Relaxed structures: Ge2STe

Films of Ge2STe with (110) faces were cut to different thicknesses. Each has the bulk's composition, and bare surfaces. Indices refer to the conventional cell of the ordered crystal (P21/m). The in-plane lattice was held at the bulk's, and all atoms relaxed.

The (110) surface of Ge2STe (P21/m), 6.6 Å film, relaxed in HSE06:
16
Lattice="8.3495 0.0804 0 -0.961 7.1388 0 0 0 19.3334" pbc="T T F"
Te 6.313 6.308 6.537
S 5.223 2.422 7.002
Ge 0.809 0.637 7.91
Ge 6.917 3.93 7.921
Ge 3.725 3.981 8.044
Ge 5.499 0.376 8.321
Te 0.941 5.683 9.346
S 5.425 4.741 9.644
S 2.994 2.365 9.689
Te 7.477 1.423 9.987
Ge 2.92 6.73 11.012
Ge 4.694 3.125 11.289
Ge 1.502 3.176 11.412
Ge -0.74 6.388 11.424
S 3.196 4.684 12.332
Te 2.106 0.798 12.796

The (110) surface of Ge2STe (P21/m), 6.6 Å film, relaxed in PBEsol:
16
Lattice="7.8757 0.0002 0 -0.9729 7.0019 0 0 0 19.3334" pbc="T T F"
Te 5.889 6.109 6.513
S 4.829 2.262 6.948
Ge 0.85 0.682 7.938
Ge 6.556 3.753 7.875
Ge 3.401 3.866 8.027
Ge 5.072 0.259 8.307
Te 0.868 5.525 9.353
S 5.12 4.632 9.619
S 2.756 2.249 9.715
Te 7.008 1.356 9.98
Ge 2.804 6.622 11.027
Ge 4.475 3.016 11.307
Ge -0.849 6.199 11.395
Ge 1.32 3.129 11.459
S 3.047 4.619 12.385
Te 1.987 0.773 12.821

The (110) surface of Ge2STe (P21/m), 6.6 Å film, relaxed in r2SCAN:
16
Lattice="8.465 0.0832 0 -0.9719 7.1427 0 0 0 19.3334" pbc="T T F"
Te 6.41 6.342 6.53
S 5.287 2.432 7.002
Ge 0.818 0.636 7.916
Ge 6.987 3.945 7.915
Ge 3.778 3.976 8.047
Ge 5.6 0.395 8.328
Te 0.943 5.671 9.343
S 5.491 4.747 9.636
S 3.047 2.366 9.698
Te 7.595 1.443 9.99
Ge 2.938 6.718 11.006
Ge 4.76 3.137 11.286
Ge 1.551 3.168 11.419
Ge -0.745 6.394 11.418
S 3.251 4.681 12.332
Te 2.128 0.771 12.804

The (110) surface of Ge2STe (P21/m), 9.9 Å film, relaxed in HSE06:
24
Lattice="8.3495 0.0804 0 -0.961 7.1388 0 0 0 22.6196" pbc="T T F"
Te 6.452 6.464 6.283
S 5.389 2.678 6.549
Ge 3.729 3.828 7.849
Ge 7.033 4.187 7.798
Ge 0.813 0.44 7.867
Ge 5.442 0.767 7.874
S 3.464 2.016 9.365
S 5.377 4.808 9.439
Te 0.88 5.518 9.51
Te 7.408 1.568 9.791
Ge 5.025 2.892 10.85
Ge 0.979 3.14 11.151
Ge 7.463 6.308 11.468
Ge 3.417 6.556 11.77
Te 1.995 0.741 12.828
Te 7.562 3.93 13.11
S 3.065 4.64 13.18
S 5.939 0.293 13.255
Ge 3.961 1.542 14.745
Ge 0.241 1.788 14.753
Ge 1.409 5.261 14.822
Ge 4.713 5.619 14.77
S 3.054 6.77 16.07
Te 1.99 2.984 16.337

The (110) surface of Ge2STe (P21/m), 9.9 Å film, relaxed in PBEsol:
24
Lattice="7.8757 0.0002 0 -0.9729 7.0019 0 0 0 22.6196" pbc="T T F"
Te 5.875 6.183 6.483
S 4.935 2.48 6.796
Ge 0.892 0.451 7.945
Ge 6.549 3.98 8.019
Ge 4.971 0.527 8.093
Ge 3.318 3.786 8.058
Te 0.918 5.392 9.486
S 2.96 2.023 9.612
Te 6.979 1.464 9.847
S 4.955 4.695 9.796
Ge 4.697 2.725 11.236
Ge 1.151 3.053 11.192
Ge 6.725 6.123 11.428
Ge 3.179 6.45 11.383
Te 1.87 0.71 12.772
S 2.921 4.48 12.824
S 5.889 0.151 13.007
Te 6.958 3.783 13.134
Ge 3.877 1.646 14.526
Ge 1.327 5.195 14.6
Ge 4.558 5.389 14.562
Ge 0.081 1.722 14.675
S 2.941 6.695 15.824
Te 2.001 2.992 16.136

The (110) surface of Ge2STe (P21/m), 9.9 Å film, relaxed in r2SCAN:
24
Lattice="8.465 0.0832 0 -0.9719 7.1427 0 0 0 22.6196" pbc="T T F"
Te 6.558 6.506 6.265
S 5.456 2.698 6.524
Ge 5.511 0.787 7.847
Ge 3.783 3.822 7.836
Ge 7.103 4.212 7.77
Ge 0.787 0.464 7.882
S 3.551 1.998 9.354
S 5.438 4.823 9.401
Te 0.863 5.515 9.502
Te 7.46 1.551 9.794
Ge 5.088 2.919 10.831
Ge 0.92 3.127 11.106
Ge -0.823 6.247 11.513
Ge 3.474 6.538 11.788
Te 2.074 0.763 12.826
Te 7.699 3.941 13.118
S 3.124 4.633 13.219
S 5.983 0.315 13.265
Ge 0.282 1.766 14.738
Ge 4.023 1.527 14.772
Ge 1.459 5.244 14.85
Ge 4.779 5.635 14.784
S 3.106 6.759 16.096
Te 2.004 2.95 16.355

The (110) surface of Ge2STe (P21/m), 13.1 Å film, relaxed in HSE06:
32
Lattice="8.3495 0.0804 0 -0.961 7.1388 0 0 0 25.9057" pbc="T T F"
Te 6.236 6.324 6.346
S 5.113 2.441 6.723
Ge 0.761 0.47 7.794
Ge 6.784 3.917 7.75
Ge 3.568 3.84 7.894
Ge 5.389 0.429 8.052
Te 0.745 5.476 9.35
S 3.052 2.146 9.516
S 5.274 4.712 9.476
Te 7.367 1.504 9.714
Ge 2.819 6.515 10.915
Ge 1.428 3.017 11.141
Ge 4.734 3.019 11.1
Ge 7.342 6.472 11.334
S 3.075 4.491 12.23
Te 2.011 0.636 12.727
Te 7.415 4.014 13.179
S 6.352 0.16 13.675
Ge 1.123 5.318 14.572
Ge 4.692 1.632 14.806
Ge 7.998 1.634 14.765
Ge 5.646 5.274 14.991
Te 2.059 3.147 16.192
S 6.374 2.505 16.39
S 3.191 7.078 16.43
Te -0.63 6.233 16.555
Ge 4.038 4.222 17.853
Ge 5.859 0.811 18.012
Ge 0.316 4.101 18.112
Ge 2.642 0.734 18.155
S 4.313 2.21 19.183
Te 2.229 5.466 19.56

The (110) surface of Ge2STe (P21/m), 13.1 Å film, relaxed in PBEsol:
32
Lattice="7.8757 0.0002 0 -0.9729 7.0019 0 0 0 25.9057" pbc="T T F"
Te 5.892 6.147 6.453
S 4.866 2.366 6.777
Ge 6.495 3.849 7.908
Ge 0.895 0.506 7.963
Ge 3.31 3.741 8
Ge 5.007 0.38 8.106
Te 0.838 5.374 9.502
S 2.887 1.995 9.584
S 4.968 4.642 9.656
Te 6.946 1.449 9.83
Ge 4.593 2.839 11.244
Ge 1.288 2.971 11.194
Ge 2.928 6.396 11.187
Ge 6.777 6.216 11.403
S 2.961 4.368 12.516
Te 1.937 0.65 12.818
Te 6.912 3.817 13.088
S 5.888 0.099 13.39
Ge 1.099 5.253 14.503
Ge 7.561 1.496 14.712
Ge 4.256 1.628 14.662
Ge 4.948 5.073 14.719
Te 1.903 3.018 16.076
S 2.908 6.827 16.249
S 5.962 2.473 16.321
Te -0.838 6.095 16.404
Ge 3.841 4.087 17.8
Ge 5.539 0.726 17.906
Ge 0.079 3.961 17.942
Ge 2.354 0.618 17.998
S 3.983 2.101 19.129
Te 1.984 5.322 19.453

The (110) surface of Ge2STe (P21/m), 13.1 Å film, relaxed in r2SCAN:
32
Lattice="8.465 0.0832 0 -0.9719 7.1427 0 0 0 25.9057" pbc="T T F"
Te 6.376 6.349 6.35
S 5.223 2.457 6.742
Ge 0.8 0.484 7.804
Ge 6.899 3.929 7.778
Ge 3.666 3.849 7.91
Ge 5.535 0.442 8.058
Te 0.805 5.478 9.347
S 3.116 2.162 9.531
S 5.377 4.718 9.496
Te 7.521 1.517 9.727
Ge 2.873 6.513 10.96
Ge 1.493 3.016 11.146
Ge 4.813 3.028 11.121
Ge 7.518 6.472 11.314
S 3.153 4.483 12.256
Te 2.055 0.626 12.76
Te 7.503 4.03 13.146
S 6.405 0.174 13.65
Ge 1.068 5.327 14.592
Ge 4.745 1.628 14.785
Ge 8.065 1.64 14.76
Ge 5.714 5.286 14.945
Te 2.037 3.14 16.179
S 6.442 2.495 16.375
S 3.209 7.081 16.41
Te -0.683 6.238 16.559
Ge 4.023 4.215 17.848
Ge 5.893 0.808 17.995
Ge 2.659 0.728 18.127
Ge 0.293 4.09 18.102
S 4.335 2.2 19.164
Te 2.21 5.45 19.556

The (110) surface of Ge2STe (P21/m), 16.4 Å film, relaxed in HSE06:
40
Lattice="8.3495 0.0804 0 -0.961 7.1388 0 0 0 29.1919" pbc="T T F"
Te 6.291 6.457 6.335
S 5.262 2.639 6.708
Ge 0.846 0.476 7.781
Ge 3.672 4.003 7.9
Ge 6.946 4.15 7.88
Ge 5.465 0.677 7.971
Te 0.939 5.549 9.391
S 3.112 2.306 9.494
S 5.329 4.869 9.554
Te 7.549 1.627 9.707
Ge 1.249 3.135 10.881
Ge 4.801 3.089 11.09
Ge 7.491 6.408 11.343
Ge 3.514 6.716 11.514
S 3.331 4.55 12.518
Te 2.03 0.638 12.824
Te 7.429 4.052 13.029
S 6.104 0.229 13.145
Ge 4.967 5.341 14.328
Ge 0.956 5.308 14.452
Ge 0.144 1.604 14.74
Ge 4.483 1.652 14.864
S 3.345 6.764 16.047
Te 2.021 2.941 16.162
Te 7.42 6.355 16.368
S 6.118 2.443 16.674
Ge 5.935 0.276 17.677
Ge 1.958 0.585 17.848
Ge 4.648 3.904 18.102
Ge -0.149 3.777 18.311
Te 1.9 5.366 19.485
S 4.12 2.123 19.638
S 6.337 4.687 19.698
Te 0.161 1.363 19.8
Ge 3.984 6.316 21.221
Ge 2.503 2.843 21.312
Ge 5.777 2.99 21.292
Ge 0.254 6.436 21.41
S 4.187 4.354 22.484
Te 3.158 0.536 22.857

The (110) surface of Ge2STe (P21/m), 16.4 Å film, relaxed in PBEsol:
40
Lattice="7.8757 0.0002 0 -0.9729 7.0019 0 0 0 29.1919" pbc="T T F"
Te 5.897 6.155 6.456
S 4.914 2.435 6.776
Ge 0.892 0.47 7.954
Ge 3.327 3.784 8.005
Ge 6.55 3.91 7.969
Ge 4.99 0.449 8.059
Te 0.906 5.396 9.517
S 2.907 2.021 9.575
S 4.972 4.671 9.697
Te 6.955 1.439 9.829
Ge 1.191 2.987 11.123
Ge 4.611 2.807 11.203
Ge 6.798 6.176 11.429
Ge 3.082 6.456 11.37
S 2.955 4.375 12.614
Te 1.904 0.664 12.857
Te 6.912 3.805 13.085
S 5.86 0.143 13.166
Ge 1.13 5.179 14.401
Ge 4.682 5.182 14.484
Ge 4.167 1.579 14.707
Ge -0.156 1.582 14.791
S 2.989 6.618 16.026
Te 1.937 2.956 16.107
Te 6.945 6.097 16.335
S 5.894 2.386 16.578
Ge 5.767 0.305 17.822
Ge 2.051 0.585 17.763
Ge 4.238 3.954 17.989
Ge -0.218 3.773 18.069
Te 1.894 5.321 19.362
S 3.877 2.09 19.495
S 5.942 4.74 19.616
Te 0.067 1.365 19.675
Ge 3.859 6.312 21.133
Ge 2.299 2.851 21.223
Ge 5.522 2.977 21.187
Ge 0.082 6.29 21.238
S 3.935 4.326 22.415
Te 2.952 0.605 22.736

The (110) surface of Ge2STe (P21/m), 16.4 Å film, relaxed in r2SCAN:
40
Lattice="8.465 0.0832 0 -0.9719 7.1427 0 0 0 29.1919" pbc="T T F"
Te 6.382 6.467 6.311
S 5.328 2.617 6.709
Ge 0.845 0.481 7.745
Ge 3.734 3.983 7.886
Ge 7.033 4.154 7.884
Ge 5.574 0.663 7.962
Te 0.911 5.534 9.349
S 3.136 2.308 9.495
S 5.396 4.855 9.538
Te 7.68 1.637 9.685
Ge 1.269 3.125 10.839
Ge 4.853 3.078 11.082
Ge -0.841 6.337 11.328
Ge 3.594 6.712 11.526
S 3.421 4.527 12.51
Te 2.068 0.615 12.813
Te 7.525 4.068 13.03
S 6.179 0.222 13.13
Ge 5.059 5.316 14.288
Ge 0.917 5.316 14.481
Ge 0.201 1.601 14.71
Ge 4.524 1.684 14.904
S 3.403 6.779 16.062
Te 2.057 2.932 16.162
Te 7.514 6.385 16.379
S 6.162 2.473 16.681
Ge 5.989 0.288 17.666
Ge 1.959 0.58 17.864
Ge 4.73 3.922 18.11
Ge -0.151 3.792 18.353
Te 1.902 5.363 19.507
S 4.186 2.145 19.654
S 6.446 4.693 19.697
Te 0.206 1.383 19.843
Ge 4.009 6.337 21.23
Ge 2.55 2.846 21.308
Ge 5.848 3.017 21.306
Ge 0.273 6.436 21.447
S 4.255 4.383 22.483
Te 3.2 0.533 22.881
